Relaxed structures: MgCuSb

In MgCuSb, one Sb atom in 8 was replaced by Se, Sn or Bi. All runs used one cell of 24 atoms, in which the atoms and the lattice relaxed.

MgCuSb (Cmc21), relaxed in HSE06:
{"group": "Cmc2_1", "cell": {"a": 4.363, "b": 7.553, "c": 7.174}, "sites": [["Cu", "4a", 0, 0.3333, 0.3569], ["Mg", "4a", 0, 0.0001, 0.9994], ["Sb", "4a", 0, 0.3333, 0.7326]]}

MgCuSb (Cmc21), relaxed in HISS:
{"group": "Cmc2_1", "cell": {"a": 4.355, "b": 7.543, "c": 7.152}, "sites": [["Cu", "4a", 0, 0.3334, 0.6433], ["Mg", "4a", 0, 0, 0.5008], ["Sb", "4a", 0, 0.3333, 0.267]]}

Se substituting for Sb in MgCuSb (Cmc21), 1 in 8, relaxed in r2SCAN:
24
Lattice="4.327 -0.0047 7.2109 -4.327 -0.0047 7.2109 4.327 -7.4746 0.0048" pbc="T T T"
Mg 4.318 -7.462 3.578
Mg 2.164 -3.731 3.702
Cu 2.164 -6.224 4.58
Cu -0.048 -2.512 4.624
Sb 0.016 -5.006 5.532
Sb 4.311 -5.006 5.532
Sb -2.164 -1.213 5.515
Se 2.164 -1.263 5.585
Mg 2.164 -3.607 7.235
Mg 0.133 -0.087 7.215
Mg 4.194 -0.087 7.215
Cu -2.164 -1.223 8.144
Cu 0.026 -5.005 8.177
Cu 4.301 -5.005 8.177
Cu 2.164 -1.264 8.724
Sb 2.163 -6.249 9.127
Sb 6.491 -6.174 9.114
Sb -0.067 -2.52 9.155
Sb 4.394 -2.52 9.155
Mg 4.336 -7.467 10.789
Mg 2.164 -3.743 10.771
Cu 2.164 -6.189 11.787
Cu 0.048 -2.517 11.835
Mg 2.164 -3.745 14.357

Se substituting for Sb in MgCuSb (Cmc21), 1 in 8, relaxed in PBEsol:
24
Lattice="4.2998 -0.007 7.1753 -4.2998 -0.007 7.1753 4.2998 -7.4334 0.0073" pbc="T T T"
Mg 4.302 -7.435 3.548
Mg 2.15 -3.704 3.695
Cu 2.15 -6.196 4.54
Cu -0.029 -2.49 4.645
Sb 0.027 -4.99 5.5
Sb 4.273 -4.99 5.5
Sb -2.15 -1.192 5.492
Se 2.15 -1.234 5.458
Mg 2.15 -3.542 7.19
Mg 0.165 -0.115 7.176
Mg 4.134 -0.115 7.176
Cu 0.032 -4.985 8.127
Cu 4.267 -4.985 8.127
Cu -2.15 -1.209 8.117
Cu 2.15 -1.262 8.792
Sb 2.15 -6.206 9.072
Sb 6.45 -6.125 9.057
Sb -0.08 -2.526 9.11
Sb 4.379 -2.526 9.11
Mg 4.298 -7.442 10.723
Mg 2.15 -3.719 10.743
Cu 2.15 -6.176 11.743
Cu 0.029 -2.497 11.82
Mg 2.15 -3.723 14.256

Se substituting for Sb in MgCuSb (Cmc21), 1 in 8, relaxed in HSE06:
24
Lattice="4.3507 -0.0033 7.1947 -4.3507 -0.0033 7.1947 4.3507 -7.5247 0.0034" pbc="T T T"
Mg 4.335 -7.505 3.537
Mg 2.175 -3.777 3.643
Cu 2.175 -6.27 4.588
Cu -0.029 -2.52 4.64
Sb 0.021 -5.035 5.523
Sb 4.329 -5.035 5.523
Sb -2.175 -1.225 5.495
Se 2.175 -1.273 5.605
Mg 2.175 -3.645 7.191
Mg 0.113 -0.073 7.167
Mg 4.237 -0.073 7.167
Cu -2.175 -1.226 8.143
Cu 0.031 -5.032 8.191
Cu 4.32 -5.032 8.191
Cu 2.175 -1.271 8.676
Sb 2.175 -6.293 9.128
Sb 6.526 -6.221 9.078
Sb -0.066 -2.528 9.133
Sb 4.416 -2.528 9.133
Mg 4.366 -7.508 10.732
Mg 2.175 -3.775 10.74
Cu 2.175 -6.252 11.814
Cu 0.029 -2.523 11.834
Mg 2.175 -3.765 14.308

Se substituting for Sb in MgCuSb (Cmc21), 1 in 8, relaxed in HISS:
24
Lattice="4.343 -0.0035 7.1854 -4.343 -0.0035 7.1854 4.343 -7.5127 0.0036" pbc="T T T"
Mg 4.327 -7.489 3.532
Mg 2.172 -3.776 3.636
Cu 2.172 -6.26 4.583
Cu -0.035 -2.52 4.629
Sb 0.023 -5.027 5.514
Sb 4.32 -5.027 5.514
Sb -2.172 -1.223 5.485
Se 2.172 -1.273 5.598
Mg 2.172 -3.632 7.184
Mg 0.121 -0.077 7.16
Mg 4.222 -0.077 7.16
Cu -2.172 -1.222 8.128
Cu 0.031 -5.025 8.179
Cu 4.312 -5.025 8.179
Cu 2.172 -1.271 8.712
Sb 2.172 -6.284 9.115
Sb 6.515 -6.212 9.064
Sb -0.068 -2.524 9.119
Sb 4.411 -2.524 9.119
Mg 4.359 -7.492 10.718
Mg 2.172 -3.771 10.718
Cu 2.172 -6.232 11.795
Cu 0.035 -2.524 11.814
Mg 2.172 -3.759 14.281

Sn substituting for Sb in MgCuSb (Cmc21), 1 in 8, relaxed in r2SCAN:
24
Lattice="4.336 -0.0003 7.172 -4.336 -0.0003 7.172 4.336 -7.5054 0.0003" pbc="T T T"
Mg 2.168 -3.755 0.052
Mg 0.029 -0.018 3.636
Mg 2.168 -3.717 3.657
Cu 2.168 -6.252 4.608
Cu 0.006 -2.5 4.613
Sb -0.012 -5.006 5.497
Sb 4.348 -5.006 5.497
Sb -2.168 -1.256 5.504
Sn 2.168 -1.241 5.484
Mg 2.168 -3.709 7.145
Mg 0.039 -0.023 7.169
Mg 4.297 -0.023 7.169
Cu 0.004 -5.01 8.167
Cu 4.332 -5.01 8.167
Cu -2.168 -1.244 8.181
Cu 2.168 -1.249 8.17
Sb 2.168 -6.242 9.061
Sb 6.504 -6.25 9.114
Sb 0.006 -2.511 9.093
Sb 4.33 -2.511 9.093
Mg 2.168 -3.75 10.781
Mg -0.029 -0.018 10.808
Cu 2.168 -6.258 11.751
Cu -0.006 -2.5 11.785

Sn substituting for Sb in MgCuSb (Cmc21), 1 in 8, relaxed in PBEsol:
24
Lattice="4.3157 -0.0001 7.1264 -4.3157 -0.0001 7.1264 4.3157 -7.4738 0.0001" pbc="T T T"
Mg 2.158 -3.738 0.034
Mg 2.158 -3.704 3.619
Mg 0.026 -0.018 3.598
Cu 2.158 -6.226 4.587
Cu 0.004 -2.492 4.596
Sb -0.011 -4.987 5.461
Sb 4.327 -4.987 5.461
Sb -2.158 -1.249 5.469
Sn 2.158 -1.234 5.45
Mg 2.158 -3.694 7.093
Mg 0.036 -0.021 7.118
Mg 4.28 -0.021 7.118
Cu 0.002 -4.987 8.124
Cu 4.313 -4.987 8.124
Cu -2.158 -1.24 8.141
Cu 2.158 -1.243 8.135
Sb 2.158 -6.215 9.003
Sb 0.005 -2.501 9.036
Sb 4.311 -2.501 9.036
Sb 6.474 -6.222 9.054
Mg 2.158 -3.734 10.703
Mg -0.026 -0.018 10.724
Cu 2.158 -6.229 11.685
Cu -0.004 -2.492 11.722

Sn substituting for Sb in MgCuSb (Cmc21), 1 in 8, relaxed in HSE06:
24
Lattice="4.3598 -0.0004 7.1642 -4.3598 -0.0004 7.1642 4.3598 -7.5478 0.0004" pbc="T T T"
Mg 2.18 -3.776 0.028
Mg 2.18 -3.737 3.632
Mg 0.03 -0.02 3.607
Cu 2.18 -6.287 4.631
Cu 0.004 -2.516 4.634
Sb -0.014 -5.037 5.49
Sb 4.374 -5.037 5.49
Sb -2.18 -1.263 5.5
Sn 2.18 -1.244 5.474
Mg 2.18 -3.728 7.115
Mg 0.039 -0.023 7.142
Mg 4.32 -0.023 7.142
Cu 0.002 -5.039 8.18
Cu 4.358 -5.039 8.18
Cu -2.18 -1.252 8.199
Cu 2.18 -1.254 8.185
Sb 2.18 -6.275 9.046
Sb 6.54 -6.283 9.107
Sb 0.006 -2.527 9.083
Sb 4.354 -2.527 9.083
Mg 2.18 -3.77 10.745
Mg -0.03 -0.02 10.771
Cu 2.18 -6.29 11.752
Cu -0.004 -2.516 11.798

Sn substituting for Sb in MgCuSb (Cmc21), 1 in 8, relaxed in HISS:
24
Lattice="4.3521 -0.0005 7.1457 -4.3521 -0.0005 7.1457 4.3521 -7.5332 0.0006" pbc="T T T"
Mg 2.176 -3.77 0.03
Mg 2.176 -3.728 3.626
Mg 0.032 -0.021 3.6
Cu 2.176 -6.275 4.619
Cu 0.003 -2.512 4.622
Sb -0.013 -5.027 5.474
Sb 4.365 -5.027 5.474
Sb -2.176 -1.261 5.483
Sn 2.176 -1.243 5.459
Mg 2.176 -3.719 7.098
Mg 0.042 -0.025 7.123
Mg 4.31 -0.025 7.123
Cu 0.002 -5.03 8.161
Cu 4.35 -5.03 8.161
Cu 2.176 -1.252 8.167
Cu -2.176 -1.25 8.177
Sb 2.176 -6.264 9.021
Sb 6.528 -6.271 9.08
Sb 0.005 -2.522 9.056
Sb 4.347 -2.522 9.056
Mg 2.176 -3.763 10.717
Mg -0.032 -0.021 10.746
Cu 2.176 -6.277 11.724
Cu -0.003 -2.512 11.768

Bi substituting for Sb in MgCuSb (Cmc21), 1 in 8, relaxed in r2SCAN:
24
Lattice="4.3529 0.0002 7.2176 -4.3529 0.0002 7.2176 4.3529 -7.5324 -0.0002" pbc="T T T"
Mg 4.355 -7.529 0.066
Mg 4.338 -7.528 3.646
Mg 2.176 -3.775 3.658
Cu 2.176 -6.272 4.627
Cu -0.044 -2.538 4.586
Sb -0.004 -5.026 5.535
Sb 4.357 -5.026 5.535
Sb -2.176 -1.254 5.533
Bi 2.176 -1.248 5.554
Mg 6.529 -3.771 7.216
Mg 4.351 -7.529 7.284
Mg 2.176 -3.774 7.268
Cu -0.006 -5.019 8.211
Cu 4.359 -5.019 8.211
Cu -2.176 -1.263 8.208
Cu 2.176 -1.258 8.325
Sb 2.176 -6.279 9.132
Sb -0.017 -2.518 9.145
Sb 4.37 -2.518 9.145
Sb 6.529 -6.261 9.16
Mg 2.176 -3.756 10.808
Mg 4.368 -7.528 10.864
Cu 2.176 -6.22 11.783
Cu 0.044 -2.538 11.804

Bi substituting for Sb in MgCuSb (Cmc21), 1 in 8, relaxed in PBEsol:
24
Lattice="4.3307 0.0001 7.1713 -4.3307 0.0001 7.1713 4.3307 -7.5078 -0.0001" pbc="T T T"
Mg 4.333 -7.502 0.056
Mg 2.165 -3.765 3.628
Mg -0.016 -0.001 3.608
Cu 2.165 -6.254 4.61
Cu -0.045 -2.534 4.571
Sb -0.004 -5.013 5.497
Sb 4.335 -5.013 5.497
Sb -2.165 -1.248 5.496
Bi 2.165 -1.243 5.519
Mg 4.328 -7.501 7.227
Mg 2.165 -3.758 7.211
Cu -0.005 -5 8.169
Cu 4.336 -5 8.169
Cu -2.165 -1.256 8.168
Cu 2.165 -1.25 8.295
Sb 2.165 -6.257 9.071
Sb 6.496 -6.235 9.098
Sb -0.02 -2.512 9.085
Sb 4.351 -2.512 9.085
Mg 2.165 -3.747 10.727
Mg 0.016 -0.001 10.779
Cu 2.165 -6.202 11.716
Cu 0.045 -2.534 11.742
Mg 2.165 -3.754 14.327

Bi substituting for Sb in MgCuSb (Cmc21), 1 in 8, relaxed in HSE06:
24
Lattice="4.3764 0.0002 7.2049 -4.3764 0.0002 7.2049 4.3764 -7.5756 -0.0002" pbc="T T T"
Mg 4.38 -7.571 0.038
Mg 4.361 -7.573 3.614
Mg 2.188 -3.797 3.625
Cu 2.188 -6.309 4.646
Cu -0.043 -2.554 4.607
Sb -0.004 -5.056 5.526
Sb 4.38 -5.056 5.526
Sb -2.188 -1.26 5.525
Bi 2.188 -1.255 5.543
Mg 4.373 -7.571 7.243
Mg 2.188 -3.797 7.226
Cu -0.006 -5.047 8.224
Cu 4.382 -5.047 8.224
Cu -2.188 -1.269 8.221
Cu 2.188 -1.264 8.335
Sb 2.188 -6.314 9.115
Sb 6.565 -6.296 9.145
Sb -0.017 -2.532 9.129
Sb 4.394 -2.532 9.129
Mg 4.392 -7.572 10.819
Mg 2.188 -3.779 10.762
Cu 2.188 -6.257 11.787
Cu 0.043 -2.554 11.812
Mg 2.188 -3.792 14.381

Bi substituting for Sb in MgCuSb (Cmc21), 1 in 8, relaxed in HISS:
24
Lattice="4.3683 -0.0001 7.1834 -4.3683 -0.0001 7.1834 4.3683 -7.5662 0.0001" pbc="T T T"
Mg 4.372 -7.561 0.039
Mg 4.353 -7.565 3.605
Mg 2.184 -3.793 3.615
Cu 2.184 -6.301 4.632
Cu -0.043 -2.552 4.596
Sb -0.003 -5.051 5.507
Sb 4.372 -5.051 5.507
Sb -2.184 -1.258 5.506
Bi 2.184 -1.254 5.524
Mg 4.365 -7.561 7.222
Mg 2.184 -3.791 7.204
Cu -0.006 -5.041 8.2
Cu 4.374 -5.041 8.2
Cu -2.184 -1.267 8.199
Cu 2.184 -1.261 8.311
Sb 2.184 -6.305 9.085
Sb 6.552 -6.288 9.114
Sb -0.016 -2.529 9.099
Sb 4.384 -2.529 9.099
Mg 2.184 -3.776 10.732
Mg 4.383 -7.565 10.788
Cu 2.184 -6.251 11.755
Cu 0.043 -2.552 11.779
Mg 2.184 -3.786 14.339
